Sc3Sb2S (P-3m1)

The starting structure is a calculated one from the Open Quantum Materials Database.

r2SCAN: meta-GGA DFT (our DFT code), gave the structure
PBEsol: plane-wave DFT (our DFT code), relaxed for itself

Computing times, on virtual CPUs of a shared AMD EPYC server
Method | k-points | One run
r2SCAN (our DFT code) | 11×11×4 | 31 s on 1 CPU
PBEsol (our DFT code) | 11×11×4 | 23 s on 1 CPU
r2SCAN+SOC (our DFT code) | 11×11×4 | 66 s on 2 CPUs
OFR2 (VASP) | 11×11×4 | not given
HSE06 (our DFT code) | 9×9×3 | 46 s on 4 CPUs
HISS (our DFT code) | 9×9×3 | 41 s on 4 CPUs
One run is the wall time to compute the 6-atom cell from scratch, at fixed geometry with those k-points, plus any analysis of its bands, orbitals and charges, which differs between methods.

The formation energy's elemental references include the S8 molecule. The plasma energy is the unscreened one, from the bands' slopes on the Fermi surface, which was sampled on a fine grid of its own, and not on the k-mesh. It is not the plasmon's energy, which is shifted by transitions between bands. Among metals that have been measured, Drude fits to optical data mostly come within 10% of such values for simple and noble metals. They are up to about 40% lower for transition metals and their compounds, and lower still for strongly correlated ones. The mean over directions is a root mean square, and can be far from the value in any one direction: here the values in the basal plane and along c differ by a factor of up to 1.7. The resistivity is only the part that phonons cause in a perfect, ordered crystal, by the Boltzmann equation with harmonic phonons and no thermal expansion. In tests, half of 74 compounds measured 1.1 to 2 times r2SCAN's value, or 1.2 to 2.1 times PBEsol's, in part from their defects. A quarter measured more, carbides often several times as much, and a few about a third less than was computed. The mean over directions is the inverse of the mean conductivity, and is near a polycrystal's value.

{"space_group": "P-3m1 (No. 164)", "abc_angstrom": [3.982, 3.982, 9.909], "angles": [90, 90, 120], "sites": [["S", "1b", 0, 0, 0.5], ["Sc", "1a", 0, 0, 0], ["Sc", "2d", 0.3333, 0.6667, 0.3564], ["Sb", "2d", 0.6667, 0.3333, 0.178]]}

Method | Formation energy (eV/atom) | Volume per atom (Å³) | Resistivity from phonons at 300 K (mean over directions), in μΩ cm | Drude plasma energy (mean over directions), in eV
r2SCAN | −1.423 | 22.68 | 41.4 | 3.23
PBEsol | −1.290 | 21.76 | 37.9 | 3.29

It has no band gap in r2SCAN, and the states at the Fermi level are mainly Sc d. It has none in HSE06 or HISS either.

At 0 K, r2SCAN finds no imaginary vibration in a supercell of 192 atoms.